Hexagonal CsLiO from first principles

CsLiO was derived from NaLiO (P63/mmc) by replacing Na by Cs.

How was it computed?
Structure relaxed by LDA in the program Quantum ESPRESSO. Also run on that structure: G0W0@PBE (VASP). Relaxed separately: the machine-learned potential MACE-MPA-0 and SCAN (VASP).

Computing times, on virtual CPUs of a shared server
Method | k-points | One run
LDA (Quantum ESPRESSO) | 8×8×3 | 1.7 min on 1 CPU
SCAN (VASP) | 8×8×3 | not given
HSEsol (VASP) | 4×4×2 | not given
G0W0@PBE (VASP) | 4×4×2 | not given
MACE-MPA-0 | n/a | under 1 s on 1 CPU
One run is the wall time to compute the 6-atom cell from scratch, at fixed geometry with those k-points, plus any analysis of its bands, orbitals and charges, which differs between methods.

The cell's proportions changed by 31% as it relaxed. A machine-learned potential finds that this structure, once disturbed, distorts and gains at least 187 meV per atom. The G0W0@PBE gap is rough, as its k-mesh is coarse.

What does the calculation predict?
Property | LDA | G0W0@PBE | MACE-MPA-0 | SCAN
Band gap (eV) | 1.73 | 3.23 | n/a | 2.24
Formation energy (eV/atom) | −1.511 | n/a | −1.261 | −1.394
Volume per atom (Å³) | 16.11 | n/a | 18.26 | 17.54
Bulk modulus (GPa) | n/a | n/a | 36 | n/a
Harmonic-mean electron mass (m_e) | 0.455 | n/a | n/a | 0.486
Harmonic-mean hole mass (m_e) | 0.76 | n/a | n/a | 0.91

In LDA the gap is indirect; the valence edge is mainly O p; the conduction edge is mainly Cs d.

What is known of its stability?
At 0 K, local-orbital optB88-vdW in the program SIESTA finds no imaginary vibration at the zone centre, though MACE-MPA-0 finds it unstable, with imaginary vibration in a supercell of 24 atoms (down to 45i cm⁻¹).

Where are the atoms?
The crystal is hexagonal, P63/mmc (No. 194), with a = 3.496 Å, c = 9.134 Å. Its sites are Li 2d (2/3, 1/3, 1/4); O 2c (1/3, 2/3, 1/4); Cs 2a (0, 0, 0).